Relaxed structures: BaAl2O4

In BaAl2O4, every Al atom was replaced by Ga or In. Each began in the structure of BaAl2O4, and the atoms and the lattice relaxed within its symmetry.

BaAl2O4 (P6322), relaxed in LDA (VASP):
{"group": "P6_322", "cell": {"a": 5.134, "c": 8.805}, "sites": [["Al", "4f", "1/3", "2/3", 0.0531], ["Ba", "2b", 0, 0, 0.25], ["O", "2c", "1/3", "2/3", 0.25], ["O", "6g", 0, 0.3446, 0.5]]}

BaGa2O4 (P6322), unstable to distortion according to a learned potential, relaxed in LDA (VASP):
{"group": "P6_322", "cell": {"a": 5.231, "c": 9.004}, "sites": [["Ba", "2b", 0, 0, 0.25], ["Ga", "4f", "1/3", "2/3", 0.049], ["O", "2c", "1/3", "2/3", 0.25], ["O", "6g", 0, 0.3234, 0.5]]}

BaIn2O4 (P6322), unstable to distortion according to a learned potential, relaxed in HSE06 (our DFT code):
{"group": "P6_322", "cell": {"a": 5.772, "c": 9.414}, "sites": [["Ba", "2b", 0, 0, 0.25], ["In", "4f", "1/3", "2/3", 0.0386], ["O", "2c", "1/3", "2/3", 0.25], ["O", "6g", 0, 0.305, 0.5]]}

BaIn2O4 (P6322), unstable to distortion according to a learned potential, relaxed in PBEsol (our DFT code):
{"group": "P6_322", "cell": {"a": 5.726, "c": 9.331}, "sites": [["Ba", "2b", 0, 0, 0.25], ["In", "4f", "1/3", "2/3", 0.0359], ["O", "2c", "1/3", "2/3", 0.25], ["O", "6g", 0, 0.2956, 0.5]]}

BaIn2O4 (P6322), unstable to distortion according to a learned potential, relaxed in LDA (VASP):
{"group": "P6_322", "cell": {"a": 5.661, "c": 9.211}, "sites": [["Ba", "2b", 0, 0, 0.25], ["In", "4f", "1/3", "2/3", 0.0345], ["O", "2c", "1/3", "2/3", 0.25], ["O", "6g", 0, 0.2922, 0.5]]}

BaGa2O4 (P6322), held on the lattice of BaAl2O4, relaxed in HSE06 (our DFT code):
{"group": "P6_322", "cell": {"a": 5.208, "c": 8.885}, "sites": [["Ba", "2b", 0, 0, 0.25], ["Ga", "4f", "1/3", "2/3", 0.0478], ["O", "2c", "1/3", "2/3", 0.25], ["O", "6g", 0, 0.3231, 0.5]]}

BaGa2O4 (P6322), held on the lattice of BaAl2O4, relaxed in PBEsol (our DFT code):
{"group": "P6_322", "cell": {"a": 5.184, "c": 8.876}, "sites": [["Ba", "2b", 0, 0, 0.25], ["Ga", "4f", "1/3", "2/3", 0.0468], ["O", "2c", "1/3", "2/3", 0.25], ["O", "6g", 0, 0.3168, 0.5]]}

BaGa2O4 (P6322), held on the lattice of BaAl2O4, relaxed in r2SCAN (our DFT code):
{"group": "P6_322", "cell": {"a": 5.204, "c": 8.895}, "sites": [["Ba", "2b", 0, 0, 0.25], ["Ga", "4f", "1/3", "2/3", 0.0476], ["O", "2c", "1/3", "2/3", 0.25], ["O", "6g", 0, 0.3221, 0.5]]}

BaGa2O4 (P6322), held on the lattice of BaAl2O4, relaxed in LDA (VASP):
{"group": "P6_322", "cell": {"a": 5.134, "c": 8.805}, "sites": [["Ba", "2b", 0, 0, 0.25], ["Ga", "4f", "1/3", "2/3", 0.0467], ["O", "2c", "1/3", "2/3", 0.25], ["O", "6g", 0, 0.3152, 0.5]]}
